Relaxed structures: LaMn2Si2

In LaMn2Si2, one Si atom in 10 was replaced by Ga or As. All runs used one cell of 25 atoms, in which the atoms and the lattice relaxed.

Ga substituting for Si in LaMn2Si2 (I4/mmm), 1 in 10, spin-polarized, relaxed in PBE:
{"group": "I4", "cell": {"a": 9.002, "c": 10.678}, "sites": [["Ga", "2a", 0, 0, 0.6266], ["La", "2a", 0, 0, 0.9992], ["La", "8c", 0.1003, 0.3005, 0.4997], ["Mn", "4b", 0, 0.5, 0.2501], ["Mn", "8c", 0.1007, 0.7985, 0.249], ["Mn", "8c", 0.1029, 0.7945, 0.7533], ["Si", "2a", 0, 0, 0.3653], ["Si", "8c", 0.0988, 0.3, 0.1281], ["Si", "8c", 0.1003, 0.3017, 0.8721]]}

As substituting for Si in LaMn2Si2 (I4/mmm), 1 in 10, spin-polarized, relaxed in PBE:
{"group": "I4", "cell": {"a": 8.953, "c": 10.715}, "sites": [["As", "2a", 0, 0, 0.6288], ["La", "2a", 0, 0, 0.0028], ["La", "8c", 0.0998, 0.2987, 0.499], ["Mn", "4b", 0, 0.5, 0.2507], ["Mn", "8c", 0.1011, 0.7981, 0.7532], ["Mn", "8c", 0.1025, 0.7961, 0.2483], ["Si", "2a", 0, 0, 0.3566], ["Si", "8c", 0.0991, 0.3003, 0.8739], ["Si", "8c", 0.0995, 0.3012, 0.1281]]}
